Crystal record: Al8N4P2SbAs (Pm)

This crystal was built from Al4N2PAs (R3m; itself made from AlAs by substitution) by replacing 50% of the As by Sb in an ordered pattern.

How was it computed?
r2SCAN: meta-GGA DFT (VASP), gave the structure
HSE06: hybrid DFT (VASP), at the r2SCAN geometry
PBEsol: plane-wave DFT (VASP), relaxed for itself

Computing times, on virtual CPUs of a shared Intel Xeon server
Method | k-points | One run
r2SCAN (VASP) | 9×6×3 | not given
r2SCAN (GPAW) | 9×6×3 | 28 min on 8 CPUs
PBEsol (VASP) | 9×6×3 | not given
TM (VASP) | 9×6×3 | not given
HSE06 (VASP) | 10×6×4 | not given
One run is the wall time to compute the 16-atom cell from scratch, at fixed geometry with those k-points, plus any analysis of its bands, orbitals and charges, which differs between methods. HSE06 (VASP) takes its exact exchange from every second k-point along each axis.

The formation energy's elemental references include orthorhombic P. HSE06 tends to make a metal's bands too wide and its moments too large, so a GGA is often nearer to measurement. The density of states is a broadened average over interpolated bands, and can be 20% or more from the value at the Fermi level itself. The k-mesh alone changes the proportions of a cell here by 14.5%, so axial ratios and single lattice constants are uncertain by about that much.

Where are the atoms?
The crystal is monoclinic (Pm). Its primitive cell in fractional coordinates:
a, b, c = 3.387, 5.919, 12.532 Å; α, β, γ = 99.52°, 90°, 90°
N 0 0.922 0.8001
N 0.5 0.4435 0.7936
N 0.5 0.9358 0.3297
N 0 0.4347 0.327
Al 0 0.0633 0.9478
Al 0.5 0.4263 0.9424
Al 0 0.2642 0.7647
Al 0.5 0.75 0.7583
Al 0.5 0.9924 0.4842
Al 0 0.4882 0.4824
Al 0 0.7563 0.2888
Al 0.5 0.252 0.2864
P 0 0.1896 0.571
P 0.5 0.6882 0.5671
Sb 0 0.7149 0.0696
As 0.5 0.1787 0.0871

What is known of its stability?
At 0 K, the machine-learned potential MACE-MPA-0 finds it unstable, with imaginary vibration in a supercell of 32 atoms (down to 43i cm⁻¹).

What does the calculation predict?
Formation energy (eV/atom): r2SCAN gives −0.640, PBEsol gives −0.547
Volume per atom (Å³): r2SCAN gives 15.49, PBEsol gives 15.34
Density of states within 0.4 eV of E_F (states/eV per atom): r2SCAN gives 0.16, HSE06 gives 0.12, PBEsol gives 0.22

It has no band gap in r2SCAN. It has none in HSE06 either.